Relaxed structures: CdCr2S4

Biaxial strain was applied to CdCr2S4 in the (001) plane. Positive strain is tensile. The atoms and the rest of the lattice relaxed, so that the only stress is the imposed one.

CdCr2S4 (Fd-3m), spin-polarized, relaxed in PBE:
{"group": "Fd-3m", "origin": 2, "cell": {"a": 10.311}, "sites": [["Cd", "8a", 0.125, 0.125, 0.125], ["Cr", "16d", 0, 0, 0.5], ["S", "32e", 0.0161, 0.0161, 0.7339]]}

CdCr2S4 (Fd-3m), -1% biaxial strain in the (001) plane, spin-polarized, relaxed in PBE:
{"group": "I4_1/amd", "origin": 2, "cell": {"a": 7.218, "c": 10.435}, "sites": [["Cd", "4a", 0, 0.25, 0.875], ["Cr", "8d", 0, 0, 0.5], ["S", "16h", 0, 0.0295, 0.2684]]}

CdCr2S4 (Fd-3m), -1% biaxial strain in the (001) plane, spin-polarized, relaxed in r2SCAN:
{"group": "I4_1/amd", "origin": 2, "cell": {"a": 7.199, "c": 10.411}, "sites": [["Cd", "4a", 0, 0.25, 0.875], ["Cr", "8d", 0, 0, 0.5], ["S", "16h", 0, 0.0276, 0.2676]]}

CdCr2S4 (Fd-3m), -0.5% biaxial strain in the (001) plane, spin-polarized, relaxed in PBE:
{"group": "I4_1/amd", "origin": 2, "cell": {"a": 7.254, "c": 10.373}, "sites": [["Cd", "4a", 0, 0.25, 0.875], ["Cr", "8d", 0, 0, 0.5], ["S", "16h", 0, 0.0308, 0.2672]]}

CdCr2S4 (Fd-3m), -0.5% biaxial strain in the (001) plane, spin-polarized, relaxed in r2SCAN:
{"group": "I4_1/amd", "origin": 2, "cell": {"a": 7.236, "c": 10.348}, "sites": [["Cd", "4a", 0, 0.25, 0.875], ["Cr", "8d", 0, 0, 0.5], ["S", "16h", 0, 0.029, 0.2664]]}

CdCr2S4 (Fd-3m), +0.5% biaxial strain in the (001) plane, spin-polarized, relaxed in PBE:
{"group": "I4_1/amd", "origin": 2, "cell": {"a": 7.327, "c": 10.248}, "sites": [["Cd", "4a", 0, 0.25, 0.875], ["Cr", "8d", 0, 0, 0.5], ["S", "16h", 0, 0.0334, 0.2649]]}

CdCr2S4 (Fd-3m), +0.5% biaxial strain in the (001) plane, spin-polarized, relaxed in r2SCAN:
{"group": "I4_1/amd", "origin": 2, "cell": {"a": 7.308, "c": 10.22}, "sites": [["Cd", "4a", 0, 0.25, 0.875], ["Cr", "8d", 0, 0, 0.5], ["S", "16h", 0, 0.0317, 0.2639]]}

CdCr2S4 (Fd-3m), +1% biaxial strain in the (001) plane, spin-polarized, relaxed in PBE:
{"group": "I4_1/amd", "origin": 2, "cell": {"a": 7.364, "c": 10.185}, "sites": [["Cd", "4a", 0, 0.25, 0.875], ["Cr", "8d", 0, 0, 0.5], ["S", "16h", 0, 0.0347, 0.2637]]}

CdCr2S4 (Fd-3m), +1% biaxial strain in the (001) plane, spin-polarized, relaxed in r2SCAN:
{"group": "I4_1/amd", "origin": 2, "cell": {"a": 7.345, "c": 10.155}, "sites": [["Cd", "4a", 0, 0.25, 0.875], ["Cr", "8d", 0, 0, 0.5], ["S", "16h", 0, 0.033, 0.2627]]}

CdCr2S4 (Fd-3m), +1% biaxial strain in the (001) plane, other dimensions held, spin-polarized, relaxed in PBE:
{"group": "I4_1/amd", "origin": 2, "cell": {"a": 7.364, "c": 10.311}, "sites": [["Cd", "4a", 0, 0.25, 0.875], ["Cr", "8d", 0, 0, 0.5], ["S", "16h", 0, 0.0336, 0.2652]]}

CdCr2S4 (Fd-3m), +1% biaxial strain in the (001) plane, other dimensions held, spin-polarized, relaxed in r2SCAN:
{"group": "I4_1/amd", "origin": 2, "cell": {"a": 7.345, "c": 10.284}, "sites": [["Cd", "4a", 0, 0.25, 0.875], ["Cr", "8d", 0, 0, 0.5], ["S", "16h", 0, 0.0318, 0.2643]]}
